Relaxed structures: GeSi7

In GeSi7, one Ge atom in 4 was replaced by Al, P or Sb. All runs used one cell of 32 atoms, in which the atoms and the lattice relaxed.

GeSi7 (R3m), relaxed in LDA (VASP):
{"group": "R3m", "cell": {"a": 3.847, "c": 37.604}, "sites": [["Ge", "3a", 0, 0, 0.125], ["Si", "3a", 0, 0, 0.0616], ["Si", "3a", 0, 0, 0.3122], ["Si", "3a", 0, 0, 0.3746], ["Si", "3a", 0, 0, 0.5627], ["Si", "3a", 0, 0, 0.625], ["Si", "3a", 0, 0, 0.8134], ["Si", "3a", 0, 0, 0.8755]]}

Al substituting for Ge in GeSi7 (R3m), 1 in 4, relaxed in LDA (VASP):
{"group": "R3m", "cell": {"a": 7.688, "c": 37.849}, "sites": [["Al", "3a", 0, 0, 0.1236], ["Ge", "9b", 0.0017, 0.5008, 0.1249], ["Si", "3a", 0, 0, 0.0602], ["Si", "3a", 0, 0, 0.3123], ["Si", "3a", 0, 0, 0.3745], ["Si", "3a", 0, 0, 0.5636], ["Si", "3a", 0, 0, 0.6249], ["Si", "3a", 0, 0, 0.8135], ["Si", "3a", 0, 0, 0.8754], ["Si", "9b", 0.0003, 0.5001, 0.625], ["Si", "9b", 0.0015, 0.5007, 0.3121], ["Si", "9b", 0.1667, 0.3334, 0.7073], ["Si", "9b", 0.1667, 0.3335, 0.8962], ["Si", "9b", 0.1669, 0.3338, 0.395], ["Si", "9b", 0.1673, 0.3347, 0.1477], ["Si", "9b", 0.1677, 0.3354, 0.2091]]}

P substituting for Ge in GeSi7 (R3m), 1 in 4, relaxed in LDA (VASP):
{"group": "R3m", "cell": {"a": 7.677, "c": 37.357}, "sites": [["Ge", "9b", 0.0027, 0.5013, 0.8755], ["P", "3a", 0, 0, 0.8746], ["Si", "3a", 0, 0, 0.1242], ["Si", "3a", 0, 0, 0.1864], ["Si", "3a", 0, 0, 0.3748], ["Si", "3a", 0, 0, 0.4385], ["Si", "3a", 0, 0, 0.6255], ["Si", "3a", 0, 0, 0.6879], ["Si", "3a", 0, 0, 0.9371], ["Si", "9b", 0, 0.5, 0.3747], ["Si", "9b", 0.0013, 0.5007, 0.6876], ["Si", "9b", 0.1667, 0.3334, 0.9582], ["Si", "9b", 0.1669, 0.3339, 0.2722], ["Si", "9b", 0.167, 0.334, 0.7705], ["Si", "9b", 0.1678, 0.3356, 0.5204], ["Si", "9b", 0.1684, 0.3367, 0.4579]]}

Sb substituting for Ge in GeSi7 (R3m), 1 in 4, relaxed in LDA (VASP) (doubtful):
{"group": "R3m", "cell": {"a": 7.728, "c": 37.707}, "sites": [["Ge", "9b", 0.0036, 0.5018, 0.8757], ["Sb", "3a", 0, 0, 0.8752], ["Si", "3a", 0, 0, 0.124], ["Si", "3a", 0, 0, 0.186], ["Si", "3a", 0, 0, 0.3746], ["Si", "3a", 0, 0, 0.4364], ["Si", "3a", 0, 0, 0.6259], ["Si", "3a", 0, 0, 0.6881], ["Si", "3a", 0, 0, 0.9434], ["Si", "9b", 0.0001, 0.5001, 0.3747], ["Si", "9b", 0.0008, 0.5004, 0.1231], ["Si", "9b", 0.0216, 0.5108, 0.1848], ["Si", "9b", 0.1669, 0.3338, 0.0217], ["Si", "9b", 0.1671, 0.3342, 0.7703], ["Si", "9b", 0.1672, 0.3345, 0.2723], ["Si", "9b", 0.169, 0.338, 0.9596]]}
